Relaxed structures: TiV2Pt9

In TiV2Pt9, one V atom in 8 was replaced by Zr, Sn or Ta. All runs used one cell of 48 atoms, in which the atoms and the lattice relaxed.

TiV2Pt9 (P4/mmm), spin-polarized, relaxed in r2SCAN:
{"group": "P4/mmm", "cell": {"a": 3.908, "c": 11.726}, "sites": [["Pt", "1c", 0.5, 0.5, 0], ["Pt", "2e", 0, 0.5, 0.5], ["Pt", "2h", 0.5, 0.5, 0.3332], ["Pt", "4i", 0, 0.5, 0.166], ["Ti", "1a", 0, 0, 0], ["V", "2g", 0, 0, 0.3356]]}

TiV2Pt9 (P4/mmm), spin-polarized, relaxed in PBEsol:
{"group": "P4/mmm", "cell": {"a": 3.878, "c": 11.654}, "sites": [["Pt", "1c", 0.5, 0.5, 0], ["Pt", "2e", 0, 0.5, 0.5], ["Pt", "2h", 0.5, 0.5, 0.3336], ["Pt", "4i", 0, 0.5, 0.1673], ["Ti", "1a", 0, 0, 0], ["V", "2g", 0, 0, 0.3355]]}

Zr substituting for V in TiV2Pt9 (P4/mmm), 1 in 8, spin-polarized, relaxed in r2SCAN:
{"group": "I4mm", "cell": {"a": 7.84, "c": 23.517}, "sites": [["Pt", "8c", 0.2471, 0.2471, 0.6665], ["Pt", "8c", 0.2496, 0.2496, 0.8339], ["Pt", "8c", 0.2496, 0.2496, 0.4996], ["Pt", "8d", 0, 0.2495, 0.5824], ["Pt", "8d", 0, 0.2495, 0.7505], ["Pt", "8d", 0, 0.2496, 0.9172], ["Pt", "8d", 0, 0.2498, 0.4169], ["Pt", "8d", 0, 0.2526, 0.2511], ["Pt", "8d", 0, 0.2529, 0.0819], ["Ti", "2a", 0, 0, 0.0002], ["Ti", "2a", 0, 0, 0.5001], ["Ti", "4b", 0, 0.5, 0.4987], ["V", "2a", 0, 0, 0.3321], ["V", "2a", 0, 0, 0.6678], ["V", "2a", 0, 0, 0.8322], ["V", "4b", 0, 0.5, 0.168], ["V", "4b", 0, 0.5, 0.3336], ["Zr", "2a", 0, 0, 0.1671]]}

Zr substituting for V in TiV2Pt9 (P4/mmm), 1 in 8, spin-polarized, relaxed in PBEsol:
{"group": "I4mm", "cell": {"a": 7.781, "c": 23.371}, "sites": [["Pt", "8c", 0.2463, 0.2463, 0.6668], ["Pt", "8c", 0.2494, 0.2494, 0.4995], ["Pt", "8c", 0.2496, 0.2496, 0.8336], ["Pt", "8d", 0, 0.2491, 0.5829], ["Pt", "8d", 0, 0.2495, 0.7506], ["Pt", "8d", 0, 0.2499, 0.9167], ["Pt", "8d", 0, 0.2502, 0.416], ["Pt", "8d", 0, 0.2532, 0.2513], ["Pt", "8d", 0, 0.2535, 0.0824], ["Ti", "2a", 0, 0, 0.0003], ["Ti", "2a", 0, 0, 0.5004], ["Ti", "4b", 0, 0.5, 0.4988], ["V", "2a", 0, 0, 0.3319], ["V", "2a", 0, 0, 0.6683], ["V", "2a", 0, 0, 0.8321], ["V", "4b", 0, 0.5, 0.1679], ["V", "4b", 0, 0.5, 0.3337], ["Zr", "2a", 0, 0, 0.1667]]}

Sn substituting for V in TiV2Pt9 (P4/mmm), 1 in 8, spin-polarized, relaxed in r2SCAN:
{"group": "I4mm", "cell": {"a": 7.838, "c": 23.514}, "sites": [["Pt", "8c", 0.2448, 0.2448, 0.6666], ["Pt", "8c", 0.2493, 0.2493, 0.4995], ["Pt", "8c", 0.2499, 0.2499, 0.334], ["Pt", "8d", 0, 0.2487, 0.5825], ["Pt", "8d", 0, 0.2497, 0.7506], ["Pt", "8d", 0, 0.2501, 0.9171], ["Pt", "8d", 0, 0.2505, 0.4168], ["Pt", "8d", 0, 0.2544, 0.0812], ["Pt", "8d", 0, 0.2547, 0.2519], ["Sn", "2a", 0, 0, 0.1669], ["Ti", "2a", 0, 0, 0.4997], ["Ti", "2a", 0, 0, 0.9979], ["Ti", "4b", 0, 0.5, 0.0004], ["V", "2a", 0, 0, 0.3329], ["V", "2a", 0, 0, 0.6698], ["V", "2a", 0, 0, 0.8329], ["V", "4b", 0, 0.5, 0.1673], ["V", "4b", 0, 0.5, 0.3318]]}

Sn substituting for V in TiV2Pt9 (P4/mmm), 1 in 8, spin-polarized, relaxed in PBEsol:
{"group": "I4mm", "cell": {"a": 7.78, "c": 23.382}, "sites": [["Pt", "8c", 0.2441, 0.2441, 0.6668], ["Pt", "8c", 0.2495, 0.2495, 0.4994], ["Pt", "8c", 0.2496, 0.2496, 0.8338], ["Pt", "8d", 0, 0.2487, 0.5828], ["Pt", "8d", 0, 0.2489, 0.7508], ["Pt", "8d", 0, 0.25, 0.9164], ["Pt", "8d", 0, 0.2501, 0.4161], ["Pt", "8d", 0, 0.2555, 0.0816], ["Pt", "8d", 0, 0.2558, 0.2522], ["Sn", "2a", 0, 0, 0.1671], ["Ti", "2a", 0, 0, 0.4998], ["Ti", "2a", 0, 0, 0.999], ["Ti", "4b", 0, 0.5, 0], ["V", "2a", 0, 0, 0.3327], ["V", "2a", 0, 0, 0.6683], ["V", "2a", 0, 0, 0.8327], ["V", "4b", 0, 0.5, 0.1677], ["V", "4b", 0, 0.5, 0.3325]]}

Ta substituting for V in TiV2Pt9 (P4/mmm), 1 in 8, spin-polarized, relaxed in r2SCAN:
{"group": "I4mm", "cell": {"a": 7.831, "c": 23.495}, "sites": [["Pt", "8c", 0.2499, 0.2499, 0.1666], ["Pt", "8c", 0.2499, 0.2499, 0.8336], ["Pt", "8c", 0.25, 0.25, 0], ["Pt", "8d", 0, 0.2497, 0.25], ["Pt", "8d", 0, 0.2498, 0.9172], ["Pt", "8d", 0, 0.2498, 0.083], ["Pt", "8d", 0, 0.25, 0.4171], ["Pt", "8d", 0, 0.2501, 0.7502], ["Pt", "8d", 0, 0.2502, 0.5827], ["Ta", "2a", 0, 0, 0.1673], ["Ti", "2a", 0, 0, 0.5002], ["Ti", "2a", 0, 0, 0.9993], ["Ti", "4b", 0, 0.5, 0.4987], ["V", "2a", 0, 0, 0.3328], ["V", "2a", 0, 0, 0.6676], ["V", "2a", 0, 0, 0.8319], ["V", "4b", 0, 0.5, 0.1678], ["V", "4b", 0, 0.5, 0.3333]]}

Ta substituting for V in TiV2Pt9 (P4/mmm), 1 in 8, spin-polarized, relaxed in PBEsol:
{"group": "I4mm", "cell": {"a": 7.773, "c": 23.355}, "sites": [["Pt", "8c", 0.2493, 0.2493, 0.6668], ["Pt", "8c", 0.2498, 0.2498, 0.4999], ["Pt", "8c", 0.2498, 0.2498, 0.8334], ["Pt", "8d", 0, 0.2499, 0.5832], ["Pt", "8d", 0, 0.25, "11/12"], ["Pt", "8d", 0, 0.2501, 0.7503], ["Pt", "8d", 0, 0.2501, 0.4162], ["Pt", "8d", 0, 0.2503, 0.2502], ["Pt", "8d", 0, 0.2507, 0.0833], ["Ta", "2a", 0, 0, 0.1669], ["Ti", "2a", 0, 0, 0.5006], ["Ti", "2a", 0, 0, 0.9994], ["Ti", "4b", 0, 0.5, 0.4987], ["V", "2a", 0, 0, 0.3327], ["V", "2a", 0, 0, 0.6681], ["V", "2a", 0, 0, 0.8318], ["V", "4b", 0, 0.5, 0.168], ["V", "4b", 0, 0.5, 0.3336]]}
